Relaxed structures: La2GaAlO6

In La2GaAlO6, every Ga atom was replaced by Sc, V or Tl. Each began in the structure of La2GaAlO6, and the atoms and the lattice relaxed within its symmetry.

La2GaAlO6 (P4/mmm), unstable to distortion according to a learned potential, relaxed in PBE (VASP):
{"group": "P4/mmm", "cell": {"a": 3.864, "c": 7.729}, "sites": [["Al", "1a", 0, 0, 0], ["Ga", "1b", 0, 0, 0.5], ["La", "2h", 0.5, 0.5, 0.2468], ["O", "2e", 0, 0.5, 0.5], ["O", "2f", 0, 0.5, 0], ["O", "2g", 0, 0, 0.2423]]}

La2ScAlO6 (P4/mmm), unstable to distortion according to a learned potential, relaxed in PBE (VASP):
{"group": "P4/mmm", "cell": {"a": 3.974, "c": 7.807}, "sites": [["Al", "1a", 0, 0, 0], ["La", "2h", 0.5, 0.5, 0.2412], ["O", "2e", 0, 0.5, 0.5], ["O", "2f", 0, 0.5, 0], ["O", "2g", 0, 0, 0.234], ["Sc", "1b", 0, 0, 0.5]]}

La2VAlO6 (P4/mmm), spin-polarized, unstable to distortion according to a learned potential, relaxed in PBE (VASP):
{"group": "P4/mmm", "cell": {"a": 3.858, "c": 7.765}, "sites": [["Al", "1a", 0, 0, 0], ["La", "2h", 0.5, 0.5, 0.246], ["O", "2e", 0, 0.5, 0.5], ["O", "2f", 0, 0.5, 0], ["O", "2g", 0, 0, 0.2415], ["V", "1b", 0, 0, 0.5]]}

La2ScAlO6 (P4/mmm), held on the lattice of La2GaAlO6, relaxed in PBE (VASP):
{"group": "P4/mmm", "cell": {"a": 3.864, "c": 7.729}, "sites": [["Al", "1a", 0, 0, 0], ["La", "2h", 0.5, 0.5, 0.242], ["O", "2e", 0, 0.5, 0.5], ["O", "2f", 0, 0.5, 0], ["O", "2g", 0, 0, 0.2346], ["Sc", "1b", 0, 0, 0.5]]}
